Crystal record: NiPd3InSb (P3m1)

NiPd3InSb was modelled from NiCu3InBi (P3m1; itself made from Cu2In by substitution) by replacing Cu by Pd, then replacing Bi by Sb.

Method
The geometry is from r2SCAN (VASP, 450 eV cutoff) under symmetry constraints. Single-point runs followed with the hybrid HSE06 (VASP) and RPA@r2SCAN (VASP). Values from PBEsol (GPAW) follow a separate relaxation.

Computing times, on virtual CPUs of a shared Intel Xeon server
Method | k-points | One run
r2SCAN (VASP) | 10×10×7 | not given
r2SCAN (GPAW) | 10×10×7 | 4 min on 8 CPUs
PBEsol (GPAW) | 10×10×7 | 2.1 min on 4 CPUs
SCAN (VASP) | 10×10×7 | not given
OFR2 (VASP) | 10×10×7 | not given
HSE06 (VASP) | 8×8×6 | not given
HSEsol (VASP) | 8×8×6 | not given
RPA@r2SCAN (VASP) | n/a | not given
One run is the wall time to compute the 6-atom cell from scratch, at fixed geometry with those k-points, plus any analysis of its bands, orbitals and charges, which differs between methods. HSE06 (VASP) takes its exact exchange from every second k-point along each axis. HSEsol (VASP) takes its exact exchange from every second k-point along each axis. The RPA's time for a cell covers about twenty starts of its program, on the primitive cell and several k-meshes, which count as one run.

A machine-learned potential finds that this structure, once disturbed, distorts and gains at least 40 meV per atom. The properties listed below are for a state with no moment on Ni. The RPA's numerical error is about 5 meV per atom in a crystal with a clear gap and 15 in one without, or at times three times that, so it doesn't resolve smaller differences. Its formation energies count from magnetic elements whose own energies can be 0.1 to 0.2 eV per atom off. HSE06 tends to make a metal's bands too wide and its moments too large, so a GGA is often nearer to measurement. The density of states is a broadened average over interpolated bands, and can be 20% or more from the value at the Fermi level itself.

Properties
Method | Formation energy (eV/atom) | Volume per atom (Å³) | Density of states at E_F (states/eV per atom)
r2SCAN | −0.321 | 16.24 | 0.53
HSE06 | n/a | n/a | 0.35
PBEsol | −0.334 | 15.87 | 0.55
RPA@r2SCAN | −0.381 | n/a | n/a

It has no band gap in r2SCAN, and the states at the Fermi level are mainly Ni d and Pd d. It has none in HSE06 or HSEsol either.

Stability
At 0 K, the machine-learned potential MACE-MPA-0 finds almost no stiffness against one strain.

Structure
The crystal is trigonal, P3m1 (No. 156), with a = 4.508 Å, c = 5.537 Å. Its sites are Ni 1a (0, 0, 0.495); Pd 1a (0, 0, 0.996), 1c (2/3, 1/3, 0.246), 1b (1/3, 2/3, 0.755); In 1c (2/3, 1/3, 0.741); Sb 1b (1/3, 2/3, 0.268).